Relaxed structures: Ni3Fe

The amount of Pd in Ni3Fe was varied, by putting it in place of one Ni atom (site 1 of 3) in cells of 32, 16 and 8 atoms. In each cell the atoms and the lattice relaxed.

Ni3Fe (P4/nmm), spin-polarized, relaxed in AM05 (VASP):
{"group": "P4/nmm", "origin": 2, "cell": {"a": 2.44, "c": 14.124}, "sites": [["Fe", "2c", 0.25, 0.25, 0.9332], ["Ni", "2c", 0.25, 0.25, 0.1923], ["Ni", "2c", 0.25, 0.25, 0.4388], ["Ni", "2c", 0.25, 0.25, 0.6834]]}

Ni3Fe (P4/nmm), spin-polarized, relaxed in MS-B86bl (VASP):
{"group": "P4/nmm", "origin": 2, "cell": {"a": 2.459, "c": 14.264}, "sites": [["Fe", "2c", 0.25, 0.25, 0.9319], ["Ni", "2c", 0.25, 0.25, 0.1951], ["Ni", "2c", 0.25, 0.25, 0.4388], ["Ni", "2c", 0.25, 0.25, 0.6825]]}

Pd substituting for Ni (site 1 of 3) in Ni3Fe (P4/nmm), 4.17% Pd, spin-polarized, relaxed in r2SCAN (our DFT code):
{"group": "I4mm", "cell": {"a": 4.962, "c": 28.64}, "sites": [["Fe", "2a", 0, 0, 0.0342], ["Fe", "2a", 0, 0, 0.5343], ["Fe", "4b", 0, 0.5, 0.0343], ["Fe", "8c", 0.2498, 0.2498, 0.4664], ["Ni", "2a", 0, 0, 0.1582], ["Ni", "2a", 0, 0, 0.4029], ["Ni", "2a", 0, 0, 0.6576], ["Ni", "2a", 0, 0, 0.7805], ["Ni", "2a", 0, 0, 0.9035], ["Ni", "4b", 0, 0.5, 0.1579], ["Ni", "4b", 0, 0.5, 0.2804], ["Ni", "4b", 0, 0.5, 0.4032], ["Ni", "8c", 0.2459, 0.2459, 0.7177], ["Ni", "8c", 0.2459, 0.2459, 0.8428], ["Ni", "8c", 0.2494, 0.2494, 0.0974], ["Pd", "2a", 0, 0, 0.2803]]}

Pd substituting for Ni (site 1 of 3) in Ni3Fe (P4/nmm), 4.17% Pd, spin-polarized, relaxed in PBEsol (our DFT code):
{"group": "I4mm", "cell": {"a": 4.904, "c": 28.473}, "sites": [["Fe", "2a", 0, 0, 0.0334], ["Fe", "2a", 0, 0, 0.5335], ["Fe", "4b", 0, 0.5, 0.0334], ["Fe", "8c", 0.2497, 0.2497, 0.4672], ["Ni", "2a", 0, 0, 0.1575], ["Ni", "2a", 0, 0, 0.4047], ["Ni", "2a", 0, 0, 0.6567], ["Ni", "2a", 0, 0, 0.7807], ["Ni", "2a", 0, 0, 0.9055], ["Ni", "4b", 0, 0.5, 0.1571], ["Ni", "4b", 0, 0.5, 0.2807], ["Ni", "4b", 0, 0.5, 0.4051], ["Ni", "8c", 0.2464, 0.2464, 0.8436], ["Ni", "8c", 0.2464, 0.2464, 0.7175], ["Ni", "8c", 0.2496, 0.2496, 0.0955], ["Pd", "2a", 0, 0, 0.2806]]}

Pd substituting for Ni (site 1 of 3) in Ni3Fe (P4/nmm), 8.33% Pd, spin-polarized, relaxed in r2SCAN (our DFT code):
16
Lattice="-2.4903 2.4903 0 -2.4903 -2.4903 0 2.4903 0 14.4064" pbc="T T T"
Fe -3.735 0 0.989
Fe -1.245 0 0.991
Ni -2.49 -1.245 2.789
Ni -2.49 1.245 2.789
Ni -3.735 0 4.517
Ni -1.245 0 4.517
Ni -2.49 -1.245 6.218
Ni -2.49 1.245 6.218
Ni -1.245 0 8.08
Pd 1.245 0 8.076
Ni 0 -1.245 9.93
Ni 0 1.245 9.93
Ni -1.245 0 11.65
Ni 1.245 0 11.648
Fe 0 -1.245 13.455
Fe 0 1.245 13.455

Pd substituting for Ni (site 1 of 3) in Ni3Fe (P4/nmm), 8.33% Pd, spin-polarized, relaxed in PBEsol (our DFT code):
16
Lattice="-2.4685 2.4685 0 -2.4685 -2.4685 0 2.4685 0 14.269" pbc="T T T"
Fe -3.703 0 0.955
Fe -1.234 0 0.957
Ni -2.468 -1.234 2.713
Ni -2.468 1.234 2.713
Ni -3.703 0 4.454
Ni -1.234 0 4.454
Ni -2.468 -1.234 6.156
Ni -2.468 1.234 6.156
Ni -1.234 0 8.009
Pd 1.234 0 8.007
Ni 0 -1.234 9.853
Ni 0 1.234 9.853
Ni -1.234 0 11.588
Ni 1.234 0 11.588
Fe 0 -1.234 13.347
Fe 0 1.234 13.347

Pd substituting for Ni (site 1 of 3) in Ni3Fe (P4/nmm), 16.7% Pd, spin-polarized, relaxed in r2SCAN (our DFT code) (doubtful):
8
Lattice="2.5373 0 0 0 2.5373 0 0 0 14.2957" pbc="T T T"
Fe 1.269 0 0.985
Ni 0 1.269 2.737
Ni 1.269 0 4.433
Ni 0 1.269 6.089
Pd 1.269 0 8.014
Ni 0 1.269 9.932
Ni 1.269 0 11.614
Fe 0 1.269 13.378

Pd substituting for Ni (site 1 of 3) in Ni3Fe (P4/nmm), 16.7% Pd, spin-polarized, relaxed in PBEsol (our DFT code):
8
Lattice="2.5117 0 0 0 2.5117 0 0 0 14.1951" pbc="T T T"
Fe 1.256 0 0.953
Ni 0 1.256 2.675
Ni 1.256 0 4.384
Ni 0 1.256 6.045
Pd 1.256 0 7.965
Ni 0 1.256 9.878
Ni 1.256 0 11.578
Fe 0 1.256 13.302

Pd substituting for Ni (site 1 of 3) in Ni3Fe (P4/nmm), 16.7% Pd, spin-polarized, relaxed in AM05 (VASP):
8
Lattice="2.5083 0 0 0 2.5083 0 0 0 14.1679" pbc="T T T"
Fe 1.254 0 0.95
Ni 0 1.254 2.671
Ni 1.254 0 4.377
Ni 0 1.254 6.036
Pd 1.254 0 7.949
Ni 0 1.254 9.856
Ni 1.254 0 11.556
Fe 0 1.254 13.277

Pd substituting for Ni (site 1 of 3) in Ni3Fe (P4/nmm), 16.7% Pd, spin-polarized, relaxed in MS-B86bl (VASP):
8
Lattice="2.52 0 0 0 2.52 0 0 0 14.3678" pbc="T T T"
Fe 1.26 0 0.988
Ni 0 1.26 2.754
Ni 1.26 0 4.464
Ni 0 1.26 6.136
Pd 1.26 0 8.054
Ni 0 1.26 9.966
Ni 1.26 0 11.666
Fe 0 1.26 13.443
